Relaxed structures: Y3Pd4

One point defect at a time was put into Y3Pd4: Pd-on-Y antisite; N interstitial. The perfect cell has 28 atoms. Its lattice was held, and the atoms relaxed.

A neutral Pd-on-Y antisite in Y3Pd4 (R-3), 28-atom cell, relaxed in r2SCAN:
28
Lattice="0 7.6228 3.8176 6.6016 3.8114 -3.8176 -6.6016 3.8114 -3.8176" pbc="T T T"
Pd -0.261 7.58 -4.788
Pd -2.093 5.55 -3.561
Pd 3.336 6.944 -3.509
Pd -1.07 10.526 -3.523
Y 0.923 5.222 -3.292
Y 1.648 9.435 -3.27
Pd -2.815 8.448 -3.002
Y 5.856 6.171 -2.485
Y -1.611 13.183 -2.532
Y -4.099 3.456 -2.444
Pd -4.395 6.394 -2.204
Pd 1.118 12.069 -2.238
Pd -0.203 7.629 -2.051
Pd 3.488 4.32 -2.024
Pd -1.09 3.162 -1.653
Pd 4.506 8.872 -1.605
Pd -3.389 10.953 -1.511
Y 1.664 1.966 -1.392
Y -5.67 9.013 -1.398
Y 4.083 11.897 -1.297
Y -1.64 5.739 -0.583
Y -0.905 9.98 -0.595
Y 2.573 6.993 -0.546
Pd 1.085 4.482 -0.326
Pd 2.152 10.032 -0.313
Pd -3.255 8.228 -0.235
Pd 0.038 7.632 0.905
Pd 0.024 7.562 3.756

A neutral Pd-on-Y antisite in Y3Pd4 (R-3), 28-atom cell, relaxed in PBEsol:
28
Lattice="0 7.5421 3.7796 6.5316 3.771 -3.7796 -6.5316 3.771 -3.7796" pbc="T T T"
Pd -0.252 7.509 -4.75
Pd -2.077 5.537 -3.534
Pd 3.291 6.867 -3.473
Pd -1.055 10.385 -3.483
Y 0.908 5.164 -3.253
Y 1.641 9.333 -3.233
Pd -2.792 8.335 -2.966
Y 5.792 6.12 -2.469
Y -1.604 13.038 -2.517
Y -4.04 3.406 -2.428
Pd -4.37 6.311 -2.179
Pd 1.101 11.95 -2.217
Pd 3.467 4.266 -1.991
Pd -0.204 7.555 -2.03
Pd -1.076 3.129 -1.637
Pd 4.463 8.785 -1.593
Pd -3.352 10.824 -1.501
Y 1.656 1.945 -1.368
Y -5.618 8.914 -1.383
Y 4.047 11.776 -1.278
Y -1.642 5.686 -0.587
Y -0.881 9.885 -0.59
Y 2.555 6.911 -0.546
Pd 1.065 4.447 -0.326
Pd 2.128 9.922 -0.307
Pd -3.218 8.147 -0.226
Pd -6.5 11.253 -0.054
Pd 0.039 7.55 0.892

A neutral N interstitial in Y3Pd4 (R-3), 28-atom cell, relaxed in r2SCAN:
29
Lattice="0 7.6228 3.8176 6.6016 3.8114 -3.8176 -6.6016 3.8114 -3.8176" pbc="T T T"
Pd 0.019 7.642 -4.763
Pd -0.034 15.181 -3.809
Pd -2.096 5.126 -3.453
Pd 3.239 7.058 -3.522
Pd -0.995 10.682 -3.537
Y 0.862 5.247 -3.262
Y -2.503 8.095 -3.252
Y 1.657 9.572 -3.267
Y -4.106 3.336 -2.481
Y 5.761 6.201 -2.476
Y -1.694 13.283 -2.432
Pd 3.399 4.505 -2.19
Pd -4.441 6.296 -2.207
Pd 1.12 12.154 -2.2
Pd -0.029 7.621 -1.904
Pd 4.529 8.953 -1.667
Pd -1.103 3.088 -1.609
Pd -3.309 10.715 -1.57
Y -5.726 9.003 -1.356
Y 4.085 11.932 -1.357
Y 1.607 1.903 -1.316
Y -1.675 5.649 -0.569
Y 2.49 7.189 -0.554
Y -0.804 10.029 -0.555
Pd 2.13 10.254 -0.38
Pd 1.1 4.541 -0.319
Pd -3.176 8.237 -0.312
Pd -0.17 7.534 0.955
N 2.897 8.726 0.955

A neutral N interstitial in Y3Pd4 (R-3), 28-atom cell, relaxed in PBEsol:
29
Lattice="0 7.5421 3.7796 6.5316 3.771 -3.7796 -6.5316 3.771 -3.7796" pbc="T T T"
Pd 0.022 7.572 -4.716
Pd -0.029 15.035 -3.773
Pd 3.196 6.979 -3.494
Pd -0.982 10.557 -3.496
Pd -2.08 5.078 -3.424
Y 0.844 5.183 -3.224
Y -2.485 8.016 -3.22
Y 1.654 9.467 -3.224
Y -4.058 3.293 -2.465
Y 5.702 6.15 -2.453
Y -1.667 13.146 -2.413
Pd 3.364 4.446 -2.176
Pd -4.403 6.225 -2.177
Pd 1.114 12.022 -2.178
Pd -0.034 7.546 -1.887
Pd -1.089 3.052 -1.594
Pd 4.48 8.869 -1.648
Pd -3.286 10.611 -1.561
Y 1.603 1.896 -1.291
Y -5.671 8.904 -1.334
Y 4.04 11.813 -1.331
Y -1.668 5.594 -0.57
Y 2.469 7.087 -0.573
Y -0.793 9.936 -0.554
Pd 2.115 10.12 -0.367
Pd 1.073 4.502 -0.308
Pd -3.13 8.153 -0.306
Pd -0.164 7.459 0.945
N 2.868 8.607 0.945
